MoTa2W3 (P4/mmm)

MoTa2W3 was derived from TiTa2W3 (P4/mmm) by replacing Ti by Mo.

How was it computed?
r2SCAN: meta-GGA DFT (our DFT code), gave the structure
PBEsol: plane-wave DFT (our DFT code), relaxed for itself

Computing times, on virtual CPUs of a shared Intel Xeon server
Method | k-points | One run
r2SCAN (our DFT code) | 13×13×4 | 1.8 min on 1 CPU
PBEsol (our DFT code) | 13×13×4 | 65 s on 1 CPU
OFR2 (VASP) | 13×13×4 | not given
r2SCAN+SOC (our DFT code) | 13×13×4 | 3.3 min on 1 CPU
HSE06 (our DFT code) | 11×11×3 | 52 s on 4 CPUs
PBEsol+DMFT (w2dynamics) | 14×14×4 | not given
One run is the wall time to compute the 6-atom cell from scratch, at fixed geometry with those k-points, plus any analysis of its bands, orbitals and charges, which differs between methods. DMFT's k-points and times are for primitive cells, which can have fewer atoms, and one run covers its bands and all the iterations of its loop.

The plasma energy is the unscreened one, from the bands' slopes on the Fermi surface, which was sampled on a fine grid of its own, and not on the k-mesh. It is not the plasmon's energy, which is shifted by transitions between bands. Among metals that have been measured, Drude fits to optical data mostly come within 10% of such values for simple and noble metals. They are up to about 40% lower for transition metals and their compounds, and lower still for strongly correlated ones. The mean over directions is a root mean square. Spin-orbit coupling can matter with Ta and W: in tests on metals with 5d elements, it lowered the plasma energy by 5% typically and 17% at most. The resistivity is only the part that phonons cause in a perfect, ordered crystal, by the Boltzmann equation with harmonic phonons and no thermal expansion. In tests, half of 74 compounds measured 1.1 to 2 times r2SCAN's value, or 1.2 to 2.1 times PBEsol's, in part from their defects. A quarter measured more, carbides often several times as much, and a few about a third less than was computed. Spin-orbit coupling is left out, and can matter with Ta or W: in tests with Ta, W, Re, Ir and Pt, leaving it out put the resistivity 4 to 36% low. The mean over directions is the inverse of the mean conductivity, and is near a polycrystal's value.

Where are the atoms?
Tetragonal, P4/mmm (No. 123), with a = 3.199 Å, c = 9.633 Å
Mo 1a (0, 0, 0)
Ta 2g (0, 0, 0.332)
W 1d (1/2, 1/2, 1/2), 2h (1/2, 1/2, 0.161)

What does the calculation predict?
Formation energy (eV/atom): r2SCAN gives −0.103, PBEsol gives −0.104
Volume per atom (Å³): r2SCAN gives 16.43, PBEsol gives 16.16
Resistivity from phonons at 300 K (mean over directions), in μΩ cm: r2SCAN gives 4.71, PBEsol gives 4.13
Drude plasma energy (mean over directions), in eV: r2SCAN gives 6.97, PBEsol gives 7.16

It has no band gap in r2SCAN, and the states at the Fermi level are mainly W d and Ta d. It has none in HSE06 either. Dynamical mean-field theory (PBEsol+DMFT in w2dynamics; U = 3.2 eV and J = 0.53 eV on Mo d) describes the paramagnet at 600 K. Such results depend on U and J. The paramagnet is a Fermi liquid. It has a mass enhancement of 1.0 and no large unscreened d moment.

What is known of its stability?
At 0 K, r2SCAN finds no imaginary vibration in a supercell of 192 atoms.